Relaxed structures: Hf4Se5Te3

In Hf4Se5Te3, one Se atom in 15 (site 3 of 5) was replaced by P, S or Sb. All runs used one cell of 36 atoms, in which the atoms and the lattice relaxed.

Hf4Se5Te3 (P3m1), relaxed in r2SCAN+D3(BJ) (VASP):
{"group": "P3m1", "cell": {"a": 3.824, "c": 25.732}, "sites": [["Hf", "1c", "2/3", "1/3", 0.0039], ["Hf", "1c", "2/3", "1/3", 0.2402], ["Hf", "1c", "2/3", "1/3", 0.494], ["Hf", "1c", "2/3", "1/3", 0.7477], ["Se", "1a", 0, 0, 0.0629], ["Se", "1b", "1/3", "2/3", 0.183], ["Se", "1b", "1/3", "2/3", 0.4367], ["Se", "1b", "1/3", "2/3", 0.6904], ["Se", "1b", "1/3", "2/3", 0.9448], ["Te", "1a", 0, 0, 0.3118], ["Te", "1a", 0, 0, 0.5655], ["Te", "1a", 0, 0, 0.8192]]}

Hf4Se5Te3 (P3m1), relaxed in rev-vdW-DF2 (Quantum ESPRESSO):
{"group": "P3m1", "cell": {"a": 3.803, "c": 25.715}, "sites": [["Hf", "1c", "2/3", "1/3", 0.2523], ["Hf", "1c", "2/3", "1/3", 0.5059], ["Hf", "1c", "2/3", "1/3", 0.7595], ["Hf", "1c", "2/3", "1/3", 0.9966], ["Se", "1a", 0, 0, 0.9363], ["Se", "1b", "1/3", "2/3", 0.0569], ["Se", "1b", "1/3", "2/3", 0.3108], ["Se", "1b", "1/3", "2/3", 0.5644], ["Se", "1b", "1/3", "2/3", 0.8177], ["Te", "1a", 0, 0, 0.1796], ["Te", "1a", 0, 0, 0.4332], ["Te", "1a", 0, 0, 0.6867]]}

P substituting for Se (site 3 of 5) in Hf4Se5Te3 (P3m1), 1 in 15, relaxed in r2SCAN+D3(BJ) (VASP):
{"group": "P31m", "cell": {"a": 6.594, "c": 25.749}, "sites": [["Hf", "3c", 0, 0.6665, 0.7585], ["Hf", "3c", 0, 0.6667, 0.9953], ["Hf", "3c", 0, 0.6667, 0.2525], ["Hf", "3c", 0, 0.6785, 0.5101], ["P", "1a", 0, 0, 0.5618], ["Se", "1a", 0, 0, 0.0547], ["Se", "1a", 0, 0, 0.3098], ["Se", "1a", 0, 0, 0.8161], ["Se", "2b", "1/3", "2/3", 0.0547], ["Se", "2b", "1/3", "2/3", 0.3097], ["Se", "2b", "1/3", "2/3", 0.5653], ["Se", "2b", "1/3", "2/3", 0.8161], ["Se", "3c", 0, 0.3333, 0.9361], ["Te", "3c", 0, 0.3326, 0.6867], ["Te", "3c", 0, 0.3333, 0.1804], ["Te", "3c", 0, 0.3381, 0.4357]]}

P substituting for Se (site 3 of 5) in Hf4Se5Te3 (P3m1), 1 in 15, relaxed in rev-vdW-DF2 (Quantum ESPRESSO):
{"group": "P31m", "cell": {"a": 6.565, "c": 25.67}, "sites": [["Hf", "3c", 0, 0.6664, 0.7578], ["Hf", "3c", 0, 0.6667, 0.9959], ["Hf", "3c", 0, 0.6667, 0.2528], ["Hf", "3c", 0, 0.6781, 0.51], ["P", "1a", 0, 0, 0.5633], ["Se", "1a", 0, 0, 0.0565], ["Se", "1a", 0, 0, 0.3115], ["Se", "1a", 0, 0, 0.8164], ["Se", "2b", "1/3", "2/3", 0.0565], ["Se", "2b", "1/3", "2/3", 0.3113], ["Se", "2b", "1/3", "2/3", 0.5665], ["Se", "2b", "1/3", "2/3", 0.8165], ["Se", "3c", 0, 0.3333, 0.9353], ["Te", "3c", 0, 0.3323, 0.6845], ["Te", "3c", 0, 0.3333, 0.1795], ["Te", "3c", 0, 0.3382, 0.4345]]}

S substituting for Se (site 3 of 5) in Hf4Se5Te3 (P3m1), 1 in 15, relaxed in r2SCAN+D3(BJ) (VASP):
{"group": "P31m", "cell": {"a": 6.613, "c": 25.705}, "sites": [["Hf", "3c", 0, 0.6665, 0.7593], ["Hf", "3c", 0, 0.6667, 0.9961], ["Hf", "3c", 0, 0.6667, 0.2526], ["Hf", "3c", 0, 0.6713, 0.5071], ["S", "1a", 0, 0, 0.5575], ["Se", "1a", 0, 0, 0.0554], ["Se", "1a", 0, 0, 0.3102], ["Se", "1a", 0, 0, 0.8167], ["Se", "2b", "1/3", "2/3", 0.0554], ["Se", "2b", "1/3", "2/3", 0.3101], ["Se", "2b", "1/3", "2/3", 0.5641], ["Se", "2b", "1/3", "2/3", 0.8166], ["Se", "3c", 0, 0.3333, 0.9369], ["Te", "3c", 0, 0.3327, 0.6876], ["Te", "3c", 0, 0.3333, 0.181], ["Te", "3c", 0, 0.3357, 0.4353]]}

S substituting for Se (site 3 of 5) in Hf4Se5Te3 (P3m1), 1 in 15, relaxed in rev-vdW-DF2 (Quantum ESPRESSO):
{"group": "P31m", "cell": {"a": 6.578, "c": 25.687}, "sites": [["Hf", "3c", 0, 0.6664, 0.7592], ["Hf", "3c", 0, 0.6667, 0.9965], ["Hf", "3c", 0, 0.6667, 0.2527], ["Hf", "3c", 0, 0.6713, 0.5068], ["S", "1a", 0, 0, 0.5583], ["Se", "1a", 0, 0, 0.0571], ["Se", "1a", 0, 0, 0.3114], ["Se", "1a", 0, 0, 0.8176], ["Se", "2b", "1/3", "2/3", 0.0571], ["Se", "2b", "1/3", "2/3", 0.3114], ["Se", "2b", "1/3", "2/3", 0.565], ["Se", "2b", "1/3", "2/3", 0.8177], ["Se", "3c", 0, 0.3333, 0.9361], ["Te", "3c", 0, 0.3326, 0.6862], ["Te", "3c", 0, 0.3333, 0.1798], ["Te", "3c", 0, 0.3357, 0.4337]]}

Sb substituting for Se (site 3 of 5) in Hf4Se5Te3 (P3m1), 1 in 15, relaxed in r2SCAN+D3(BJ) (VASP):
{"group": "P31m", "cell": {"a": 6.612, "c": 25.865}, "sites": [["Hf", "3c", 0, 0.6655, 0.5058], ["Hf", "3c", 0, 0.6666, 0.2514], ["Hf", "3c", 0, 0.6667, 0.9959], ["Hf", "3c", 0, 0.6668, 0.7605], ["Sb", "1a", 0, 0, 0.5739], ["Se", "1a", 0, 0, 0.0548], ["Se", "1a", 0, 0, 0.3083], ["Se", "1a", 0, 0, 0.8175], ["Se", "2b", "1/3", "2/3", 0.0548], ["Se", "2b", "1/3", "2/3", 0.3083], ["Se", "2b", "1/3", "2/3", 0.5627], ["Se", "2b", "1/3", "2/3", 0.8176], ["Se", "3c", 0, "1/3", 0.9371], ["Te", "3c", 0, 0.3327, 0.4332], ["Te", "3c", 0, 0.3333, 0.1799], ["Te", "3c", 0, 0.3338, 0.6891]]}

Sb substituting for Se (site 3 of 5) in Hf4Se5Te3 (P3m1), 1 in 15, relaxed in rev-vdW-DF2 (Quantum ESPRESSO):
{"group": "P31m", "cell": {"a": 6.582, "c": 25.775}, "sites": [["Hf", "3c", 0, 0.6648, 0.5059], ["Hf", "3c", 0, 0.6666, 0.2514], ["Hf", "3c", 0, 0.6667, 0.9963], ["Hf", "3c", 0, 0.6669, 0.76], ["Sb", "1a", 0, 0, 0.5751], ["Se", "1a", 0, 0, 0.0565], ["Se", "1a", 0, 0, 0.3097], ["Se", "1a", 0, 0, 0.8181], ["Se", "2b", "1/3", "2/3", 0.0565], ["Se", "2b", "1/3", "2/3", 0.3097], ["Se", "2b", "1/3", "2/3", 0.5644], ["Se", "2b", "1/3", "2/3", 0.8183], ["Se", "3c", 0, 0.3333, 0.9361], ["Te", "3c", 0, 0.3329, 0.4321], ["Te", "3c", 0, 0.3333, 0.1787], ["Te", "3c", 0, 0.3338, 0.6871]]}
